Relaxed structures: Pd13Te3

In Pd13Te3, one Te atom in 6 (site 1 of 2) was replaced by P or Se. All runs used one cell of 32 atoms, in which the atoms and the lattice relaxed.

P substituting for Te (site 1 of 2) in Pd13Te3 (Fd-3m), 1 in 6, relaxed in r2SCAN:
{"group": "F-43m", "cell": {"a": 12.727}, "sites": [["P", "4a", 0, 0, 0], ["Pd", "4b", 0, 0, 0.5], ["Pd", "4c", 0.25, 0.25, 0.25], ["Pd", "16e", 0.1021, 0.1021, 0.1021], ["Pd", "16e", 0.1247, 0.1247, 0.8753], ["Pd", "16e", 0.1356, 0.1356, 0.6356], ["Pd", "24f", 0, 0, 0.2637], ["Pd", "24g", 0.0155, 0.25, 0.25], ["Te", "4d", 0.25, 0.25, 0.75], ["Te", "16e", 0.1254, 0.1254, 0.3746]]}

P substituting for Te (site 1 of 2) in Pd13Te3 (Fd-3m), 1 in 6, relaxed in PBEsol:
{"group": "F-43m", "cell": {"a": 12.605}, "sites": [["P", "4a", 0, 0, 0], ["Pd", "4b", 0, 0, 0.5], ["Pd", "4c", 0.25, 0.25, 0.25], ["Pd", "16e", 0.1039, 0.1039, 0.1039], ["Pd", "16e", 0.1236, 0.1236, 0.8764], ["Pd", "16e", 0.135, 0.135, 0.635], ["Pd", "24f", 0, 0, 0.2629], ["Pd", "24g", 0.0142, 0.25, 0.25], ["Te", "4d", 0.25, 0.25, 0.75], ["Te", "16e", 0.1255, 0.1255, 0.3745]]}

Se substituting for Te (site 1 of 2) in Pd13Te3 (Fd-3m), 1 in 6, relaxed in r2SCAN:
{"group": "F-43m", "cell": {"a": 12.753}, "sites": [["Pd", "4b", 0, 0, 0.5], ["Pd", "4c", 0.25, 0.25, 0.25], ["Pd", "16e", 0.109, 0.109, 0.109], ["Pd", "16e", 0.1271, 0.1271, 0.8729], ["Pd", "16e", 0.1351, 0.1351, 0.6351], ["Pd", "24f", 0, 0, 0.2624], ["Pd", "24g", 0.0145, 0.25, 0.25], ["Se", "4a", 0, 0, 0], ["Te", "4d", 0.25, 0.25, 0.75], ["Te", "16e", 0.125, 0.125, 0.375]]}

Se substituting for Te (site 1 of 2) in Pd13Te3 (Fd-3m), 1 in 6, relaxed in PBEsol:
{"group": "F-43m", "cell": {"a": 12.63}, "sites": [["Pd", "4b", 0, 0, 0.5], ["Pd", "4c", 0.25, 0.25, 0.25], ["Pd", "16e", 0.1099, 0.1099, 0.1099], ["Pd", "16e", 0.1258, 0.1258, 0.8742], ["Pd", "16e", 0.1346, 0.1346, 0.6346], ["Pd", "24f", 0, 0, 0.2619], ["Pd", "24g", 0.0132, 0.25, 0.25], ["Se", "4a", 0, 0, 0], ["Te", "4d", 0.25, 0.25, 0.75], ["Te", "16e", 0.1251, 0.1251, 0.3749]]}
